Trigonal SnAl2ZrO6 from first principles

SnAl2ZrO6 was built from CaBi2ZrO6 (R3) by replacing Ca by Sn, then replacing Bi by Al.

Method
Structure relaxed by r2SCAN in the program VASP. Relaxed separately: the hybrid HSE06 (VASP) and the machine-learned potential MACE-MPA-0.

Computing times, on virtual CPUs of a shared Intel Xeon server
Method | k-points | One run
r2SCAN (VASP) | 6×6×6 | not given
r2SCAN (GPAW) | 6×6×6 | 4.4 min on 6 CPUs
SCAN (VASP) | 6×6×6 | not given
HSE06 (VASP) | 3×3×3 | not given
HSE12 (VASP) | 3×3×3 | not given
MACE-MPA-0 | n/a | under 1 s on 1 CPU
One run is the wall time to compute the 10-atom cell from scratch, at fixed geometry with those k-points, plus any analysis of its bands, orbitals and charges, which differs between methods. Semilocal runs correct the energies, forces and stresses of HSE06 (VASP) for a coarse k-mesh, and a single run's time leaves them out.

The HSE06 k-mesh is coarse, which can put its gap about 0.05 eV off.

Structure
The crystal is trigonal (R3). Its primitive cell in JSON:
{"lattice_angstrom": [[4.4564, 1.5147, 2.6236], [4.4564, -3.0294, 0.0], [4.4564, 1.5147, -2.6236]], "species": ["O", "O", "O", "O", "O", "O", "Sn", "Zr", "Al", "Al"], "fractional": [[0.552, 0.9351, 0.1555], [0.9351, 0.1555, 0.552], [0.1555, 0.552, 0.9351], [0.068, 0.5934, 0.4961], [0.5934, 0.4961, 0.068], [0.4961, 0.068, 0.5934], [0.0263, 0.0263, 0.0263], [0.505, 0.505, 0.505], [0.7903, 0.7903, 0.7903], [0.2885, 0.2885, 0.2885]]}

Properties
Property | r2SCAN | HSE06 | MACE-MPA-0
Band gap (eV) | 2.47 | 3.38 | n/a
Formation energy (eV/atom) | −2.859 | −2.695 | −2.696
Volume per atom (Å³) | 10.63 | 10.62 | 11.05
Bulk modulus (GPa) | n/a | n/a | 153
Harmonic-mean electron mass (m_e) | 2.153 | 2.129 | n/a
Harmonic-mean hole mass (m_e) | 1.24 | 1.17 | n/a

In r2SCAN the gap is indirect; the valence edge is mainly O p and Sn s; the conduction edge is mainly Zr d.

Stability
At 0 K, MACE-MPA-0 finds no imaginary vibration in a supercell of 80 atoms.